Relaxed structures: SnGeSSe3

In SnGeSSe3, one Ge atom in 6 (next to 6 Se) was replaced by In, Sb or Bi. All runs used one cell of 36 atoms, in which the atoms and the lattice relaxed.

SnGeSSe3 (P3m1), relaxed in r2SCAN+D3(BJ) (our DFT code):
{"group": "P3m1", "cell": {"a": 3.67, "c": 24.407}, "sites": [["Ge", "1a", 0, 0, 0.2506], ["Ge", "1a", 0, 0, 0.4969], ["S", "1c", "2/3", "1/3", 0.1962], ["S", "1c", "2/3", "1/3", 0.6827], ["Se", "1b", "1/3", "2/3", 0.0724], ["Se", "1b", "1/3", "2/3", 0.3103], ["Se", "1b", "1/3", "2/3", 0.557], ["Se", "1b", "1/3", "2/3", 0.8091], ["Se", "1c", "2/3", "1/3", 0.4366], ["Se", "1c", "2/3", "1/3", 0.9394], ["Sn", "1a", 0, 0, 0.006], ["Sn", "1a", 0, 0, 0.7428]]}

SnGeSSe3 (P3m1), relaxed in rVV10 (our DFT code):
{"group": "P3m1", "cell": {"a": 3.792, "c": 23.457}, "sites": [["Ge", "1a", 0, 0, 0.2535], ["Ge", "1a", 0, 0, 0.4927], ["S", "1c", "2/3", "1/3", 0.1957], ["S", "1c", "2/3", "1/3", 0.6778], ["Se", "1b", "1/3", "2/3", 0.079], ["Se", "1b", "1/3", "2/3", 0.3174], ["Se", "1b", "1/3", "2/3", 0.5568], ["Se", "1b", "1/3", "2/3", 0.8115], ["Se", "1c", "2/3", "1/3", 0.4278], ["Se", "1c", "2/3", "1/3", 0.9379], ["Sn", "1a", 0, 0, 0.0086], ["Sn", "1a", 0, 0, 0.7413]]}

SnGeSSe3 (P3m1), relaxed in BEEF-vdW (VASP):
{"group": "P3m1", "cell": {"a": 3.74, "c": 26.293}, "sites": [["Ge", "1a", 0, 0, 0.253], ["Ge", "1a", 0, 0, 0.4944], ["S", "1c", "2/3", "1/3", 0.2018], ["S", "1c", "2/3", "1/3", 0.686], ["Se", "1b", "1/3", "2/3", 0.0693], ["Se", "1b", "1/3", "2/3", 0.3095], ["Se", "1b", "1/3", "2/3", 0.5514], ["Se", "1b", "1/3", "2/3", 0.8048], ["Se", "1c", "2/3", "1/3", 0.4373], ["Se", "1c", "2/3", "1/3", 0.9437], ["Sn", "1a", 0, 0, 0.0066], ["Sn", "1a", 0, 0, 0.7423]]}

SnGeSSe3 (P3m1), relaxed in r2SCAN+rVV10 (our DFT code):
{"group": "P3m1", "cell": {"a": 3.673, "c": 24.44}, "sites": [["Ge", "1a", 0, 0, 0.2507], ["Ge", "1a", 0, 0, 0.4968], ["S", "1c", "2/3", "1/3", 0.1963], ["S", "1c", "2/3", "1/3", 0.6826], ["Se", "1b", "1/3", "2/3", 0.0724], ["Se", "1b", "1/3", "2/3", 0.3104], ["Se", "1b", "1/3", "2/3", 0.557], ["Se", "1b", "1/3", "2/3", 0.809], ["Se", "1c", "2/3", "1/3", 0.4365], ["Se", "1c", "2/3", "1/3", 0.9394], ["Sn", "1a", 0, 0, 0.006], ["Sn", "1a", 0, 0, 0.7428]]}

SnGeSSe3 (P3m1), relaxed in HSE06+D3(BJ) (our DFT code):
{"group": "P3m1", "cell": {"a": 3.627, "c": 23.513}, "sites": [["Ge", "1a", 0, 0, 0.2503], ["Ge", "1a", 0, 0, 0.4972], ["S", "1c", "2/3", "1/3", 0.1946], ["S", "1c", "2/3", "1/3", 0.681], ["Se", "1b", "1/3", "2/3", 0.0741], ["Se", "1b", "1/3", "2/3", 0.3117], ["Se", "1b", "1/3", "2/3", 0.559], ["Se", "1b", "1/3", "2/3", 0.8116], ["Se", "1c", "2/3", "1/3", 0.4352], ["Se", "1c", "2/3", "1/3", 0.9366], ["Sn", "1a", 0, 0, 0.0055], ["Sn", "1a", 0, 0, 0.7431]]}

In substituting for Ge (next to 6 Se) in SnGeSSe3 (P3m1), 1 in 6, relaxed in r2SCAN+D3(BJ) (our DFT code):
{"group": "P31m", "cell": {"a": 6.377, "c": 24.577}, "sites": [["Ge", "1a", 0, 0, 0.7517], ["Ge", "2b", "1/3", "2/3", 0.503], ["Ge", "2b", "1/3", "2/3", 0.7516], ["In", "1a", 0, 0, 0.5028], ["S", "3c", 0, 0.3319, 0.3146], ["S", "3c", 0, 0.335, 0.8056], ["Se", "3c", 0, 0.3334, 0.0601], ["Se", "3c", 0, 0.3539, 0.5653], ["Se", "3c", 0, 0.6452, 0.441], ["Se", "3c", 0, 0.6657, 0.1893], ["Se", "3c", 0, 0.6668, 0.9281], ["Se", "3c", 0, 0.6687, 0.6925], ["Sn", "1a", 0, 0, 0.2546], ["Sn", "1a", 0, 0, 0.994], ["Sn", "2b", "1/3", "2/3", 0.2553], ["Sn", "2b", "1/3", "2/3", 0.9939]]}

In substituting for Ge (next to 6 Se) in SnGeSSe3 (P3m1), 1 in 6, relaxed in rVV10 (our DFT code) (doubtful: it relaxed to a cell whose proportions differ from the given one's by over 8%):
{"group": "P31m", "cell": {"a": 6.663, "c": 22.838}, "sites": [["Ge", "1a", 0, 0, 0.7424], ["Ge", "2b", "1/3", "2/3", 0.5142], ["Ge", "2b", "1/3", "2/3", 0.7423], ["In", "1a", 0, 0, 0.5061], ["S", "3c", 0, 0.3301, 0.3246], ["S", "3c", 0, 0.3333, 0.8001], ["Se", "3c", 0, 0.3331, 0.061], ["Se", "3c", 0, 0.3365, 0.582], ["Se", "3c", 0, 0.6401, 0.4474], ["Se", "3c", 0, 0.6648, 0.1886], ["Se", "3c", 0, 0.6665, 0.9174], ["Se", "3c", 0, 0.6709, 0.6759], ["Sn", "1a", 0, 0, 0.2592], ["Sn", "1a", 0, 0, 0.989], ["Sn", "2b", "1/3", "2/3", 0.2604], ["Sn", "2b", "1/3", "2/3", 0.9892]]}

In substituting for Ge (next to 6 Se) in SnGeSSe3 (P3m1), 1 in 6, relaxed in BEEF-vdW (VASP):
{"group": "P31m", "cell": {"a": 6.5, "c": 26.557}, "sites": [["Ge", "1a", 0, 0, 0.7503], ["Ge", "2b", "1/3", "2/3", 0.5033], ["Ge", "2b", "1/3", "2/3", 0.7504], ["In", "1a", 0, 0, 0.5031], ["S", "3c", 0, 0.3327, 0.3111], ["S", "3c", 0, 0.3343, 0.8011], ["Se", "3c", 0, 0.3334, 0.0566], ["Se", "3c", 0, 0.3545, 0.562], ["Se", "3c", 0, 0.645, 0.4447], ["Se", "3c", 0, 0.6663, 0.1938], ["Se", "3c", 0, 0.6667, 0.9325], ["Se", "3c", 0, 0.6676, 0.6947], ["Sn", "1a", 0, 0, 0.2554], ["Sn", "1a", 0, 0, 0.9944], ["Sn", "2b", "1/3", "2/3", 0.2556], ["Sn", "2b", "1/3", "2/3", 0.9944]]}

In substituting for Ge (next to 6 Se) in SnGeSSe3 (P3m1), 1 in 6, relaxed in r2SCAN+rVV10 (our DFT code):
{"group": "P31m", "cell": {"a": 6.381, "c": 24.606}, "sites": [["Ge", "1a", 0, 0, 0.7516], ["Ge", "2b", "1/3", "2/3", 0.503], ["Ge", "2b", "1/3", "2/3", 0.7514], ["In", "1a", 0, 0, 0.5028], ["S", "3c", 0, 0.3319, 0.3146], ["S", "3c", 0, 0.335, 0.8056], ["Se", "3c", 0, 0.3335, 0.0601], ["Se", "3c", 0, 0.3539, 0.5654], ["Se", "3c", 0, 0.6453, 0.441], ["Se", "3c", 0, 0.6657, 0.1894], ["Se", "3c", 0, 0.6669, 0.9282], ["Se", "3c", 0, 0.6687, 0.6924], ["Sn", "1a", 0, 0, 0.2546], ["Sn", "1a", 0, 0, 0.9941], ["Sn", "2b", "1/3", "2/3", 0.2553], ["Sn", "2b", "1/3", "2/3", 0.994]]}

In substituting for Ge (next to 6 Se) in SnGeSSe3 (P3m1), 1 in 6, relaxed in HSE06+D3(BJ) (our DFT code):
{"group": "P31m", "cell": {"a": 6.309, "c": 23.534}, "sites": [["Ge", "1a", 0, 0, 0.752], ["Ge", "2b", "1/3", "2/3", 0.5041], ["Ge", "2b", "1/3", "2/3", 0.7513], ["In", "1a", 0, 0, 0.5033], ["S", "3c", 0, 0.3312, 0.3166], ["S", "3c", 0, 0.335, 0.807], ["Se", "3c", 0, 0.3335, 0.0621], ["Se", "3c", 0, 0.3539, 0.5685], ["Se", "3c", 0, 0.6436, 0.4396], ["Se", "3c", 0, 0.6651, 0.1866], ["Se", "3c", 0, 0.667, 0.9253], ["Se", "3c", 0, 0.6696, 0.6904], ["Sn", "1a", 0, 0, 0.2542], ["Sn", "1a", 0, 0, 0.9937], ["Sn", "2b", "1/3", "2/3", 0.2552], ["Sn", "2b", "1/3", "2/3", 0.9935]]}

Sb substituting for Ge (next to 6 Se) in SnGeSSe3 (P3m1), 1 in 6, spin-polarized, relaxed in r2SCAN+D3(BJ) (our DFT code):
{"group": "P31m", "cell": {"a": 6.394, "c": 24.552}, "sites": [["Ge", "1a", 0, 0, 0.7521], ["Ge", "2b", "1/3", "2/3", 0.5027], ["Ge", "2b", "1/3", "2/3", 0.7521], ["S", "3c", 0, 0.3326, 0.3144], ["S", "3c", 0, 0.3345, 0.8059], ["Sb", "1a", 0, 0, 0.5026], ["Se", "3c", 0, 0.3336, 0.0601], ["Se", "3c", 0, 0.3537, 0.5648], ["Se", "3c", 0, 0.6454, 0.4405], ["Se", "3c", 0, 0.6661, 0.1893], ["Se", "3c", 0, 0.6669, 0.9284], ["Se", "3c", 0, 0.6676, 0.6929], ["Sn", "1a", 0, 0, 0.2546], ["Sn", "1a", 0, 0, 0.9942], ["Sn", "2b", "1/3", "2/3", 0.2549], ["Sn", "2b", "1/3", "2/3", 0.994]]}

Sb substituting for Ge (next to 6 Se) in SnGeSSe3 (P3m1), 1 in 6, spin-polarized, relaxed in rVV10 (our DFT code):
{"group": "P31m", "cell": {"a": 6.578, "c": 23.897}, "sites": [["Ge", "1a", 0, 0, 0.7517], ["Ge", "2b", "1/3", "2/3", 0.5045], ["Ge", "2b", "1/3", "2/3", 0.7522], ["S", "3c", 0, 0.332, 0.3177], ["S", "3c", 0, 0.3363, 0.8087], ["Sb", "1a", 0, 0, 0.504], ["Se", "3c", 0, 0.3338, 0.0615], ["Se", "3c", 0, 0.3513, 0.5702], ["Se", "3c", 0, 0.6458, 0.4388], ["Se", "3c", 0, 0.6655, 0.1866], ["Se", "3c", 0, 0.6672, 0.9232], ["Se", "3c", 0, 0.6679, 0.6894], ["Sn", "1a", 0, 0, 0.2549], ["Sn", "1a", 0, 0, 0.9923], ["Sn", "2b", "1/3", "2/3", 0.2556], ["Sn", "2b", "1/3", "2/3", 0.9921]]}

Sb substituting for Ge (next to 6 Se) in SnGeSSe3 (P3m1), 1 in 6, spin-polarized, relaxed in BEEF-vdW (VASP):
{"group": "P31m", "cell": {"a": 6.515, "c": 26.497}, "sites": [["Ge", "1a", 0, 0, 0.7505], ["Ge", "2b", "1/3", "2/3", 0.503], ["Ge", "2b", "1/3", "2/3", 0.7506], ["S", "3c", 0, 0.3331, 0.3113], ["S", "3c", 0, 0.3339, 0.8012], ["Sb", "1a", 0, 0, 0.5029], ["Se", "3c", 0, 0.3334, 0.0567], ["Se", "3c", 0, 0.3538, 0.5617], ["Se", "3c", 0, 0.6457, 0.4444], ["Se", "3c", 0, 0.6665, 0.1939], ["Se", "3c", 0, 0.6667, 0.9327], ["Se", "3c", 0, 0.6671, 0.6947], ["Sn", "1a", 0, 0, 0.2555], ["Sn", "1a", 0, 0, 0.9945], ["Sn", "2b", "1/3", "2/3", 0.2556], ["Sn", "2b", "1/3", "2/3", 0.9945]]}

Sb substituting for Ge (next to 6 Se) in SnGeSSe3 (P3m1), 1 in 6, spin-polarized, relaxed in r2SCAN+rVV10 (our DFT code):
{"group": "P31m", "cell": {"a": 6.398, "c": 24.592}, "sites": [["Ge", "1a", 0, 0, 0.7521], ["Ge", "2b", "1/3", "2/3", 0.5027], ["Ge", "2b", "1/3", "2/3", 0.7521], ["S", "3c", 0, 0.3326, 0.3143], ["S", "3c", 0, 0.3345, 0.806], ["Sb", "1a", 0, 0, 0.5026], ["Se", "3c", 0, 0.3335, 0.0601], ["Se", "3c", 0, 0.3537, 0.5648], ["Se", "3c", 0, 0.6455, 0.4406], ["Se", "3c", 0, 0.6661, 0.1892], ["Se", "3c", 0, 0.6669, 0.9285], ["Se", "3c", 0, 0.6676, 0.6929], ["Sn", "1a", 0, 0, 0.2545], ["Sn", "1a", 0, 0, 0.9942], ["Sn", "2b", "1/3", "2/3", 0.2548], ["Sn", "2b", "1/3", "2/3", 0.9941]]}

Bi substituting for Ge (next to 6 Se) in SnGeSSe3 (P3m1), 1 in 6, relaxed in r2SCAN+D3(BJ) (our DFT code) (doubtful):
{"group": "P31m", "cell": {"a": 6.417, "c": 24.539}, "sites": [["Bi", "1a", 0, 0, 0.5025], ["Ge", "1a", 0, 0, 0.7529], ["Ge", "2b", "1/3", "2/3", 0.5033], ["Ge", "2b", "1/3", "2/3", 0.7527], ["S", "3c", 0, 0.3319, 0.3134], ["S", "3c", 0, 0.3349, 0.8066], ["Se", "3c", 0, 0.3332, 0.0596], ["Se", "3c", 0, 0.366, 0.5662], ["Se", "3c", 0, 0.6307, 0.4401], ["Se", "3c", 0, 0.6656, 0.1886], ["Se", "3c", 0, 0.6667, 0.9282], ["Se", "3c", 0, 0.6684, 0.6938], ["Sn", "1a", 0, 0, 0.2536], ["Sn", "1a", 0, 0, 0.9937], ["Sn", "2b", "1/3", "2/3", 0.2543], ["Sn", "2b", "1/3", "2/3", 0.9938]]}

Bi substituting for Ge (next to 6 Se) in SnGeSSe3 (P3m1), 1 in 6, relaxed in rVV10 (our DFT code):
{"group": "P31m", "cell": {"a": 6.616, "c": 23.693}, "sites": [["Bi", "1a", 0, 0, 0.5031], ["Ge", "1a", 0, 0, 0.7521], ["Ge", "2b", "1/3", "2/3", 0.5081], ["Ge", "2b", "1/3", "2/3", 0.7524], ["S", "3c", 0, 0.3299, 0.3168], ["S", "3c", 0, 0.3371, 0.8094], ["Se", "3c", 0, 0.3336, 0.0601], ["Se", "3c", 0, 0.3573, 0.574], ["Se", "3c", 0, 0.6235, 0.4402], ["Se", "3c", 0, 0.6641, 0.1852], ["Se", "3c", 0, 0.6672, 0.9211], ["Se", "3c", 0, 0.6696, 0.6897], ["Sn", "1a", 0, 0, 0.2532], ["Sn", "1a", 0, 0, 0.9906], ["Sn", "2b", "1/3", "2/3", 0.2549], ["Sn", "2b", "1/3", "2/3", 0.9904]]}

Bi substituting for Ge (next to 6 Se) in SnGeSSe3 (P3m1), 1 in 6, relaxed in BEEF-vdW (VASP):
{"group": "P31m", "cell": {"a": 6.537, "c": 26.538}, "sites": [["Bi", "1a", 0, 0, 0.5031], ["Ge", "1a", 0, 0, 0.7524], ["Ge", "2b", "1/3", "2/3", 0.5032], ["Ge", "2b", "1/3", "2/3", 0.7526], ["S", "3c", 0, 0.3327, 0.3096], ["S", "3c", 0, 0.334, 0.803], ["Se", "3c", 0, 0.3332, 0.0557], ["Se", "3c", 0, 0.3689, 0.5629], ["Se", "3c", 0, 0.6306, 0.4436], ["Se", "3c", 0, 0.6663, 0.1927], ["Se", "3c", 0, 0.6666, 0.9321], ["Se", "3c", 0, 0.6673, 0.6969], ["Sn", "1a", 0, 0, 0.2541], ["Sn", "1a", 0, 0, 0.9937], ["Sn", "2b", "1/3", "2/3", 0.2543], ["Sn", "2b", "1/3", "2/3", 0.9938]]}

Bi substituting for Ge (next to 6 Se) in SnGeSSe3 (P3m1), 1 in 6, relaxed in r2SCAN+rVV10 (our DFT code):
{"group": "P31m", "cell": {"a": 6.419, "c": 24.606}, "sites": [["Bi", "1a", 0, 0, 0.5027], ["Ge", "1a", 0, 0, 0.7529], ["Ge", "2b", "1/3", "2/3", 0.5034], ["Ge", "2b", "1/3", "2/3", 0.7528], ["S", "3c", 0, 0.3319, 0.3132], ["S", "3c", 0, 0.3349, 0.8066], ["Se", "3c", 0, 0.3333, 0.0595], ["Se", "3c", 0, 0.3666, 0.5664], ["Se", "3c", 0, 0.6303, 0.4402], ["Se", "3c", 0, 0.6657, 0.1885], ["Se", "3c", 0, 0.6667, 0.9282], ["Se", "3c", 0, 0.6686, 0.6939], ["Sn", "1a", 0, 0, 0.2535], ["Sn", "1a", 0, 0, 0.9937], ["Sn", "2b", "1/3", "2/3", 0.2541], ["Sn", "2b", "1/3", "2/3", 0.9937]]}
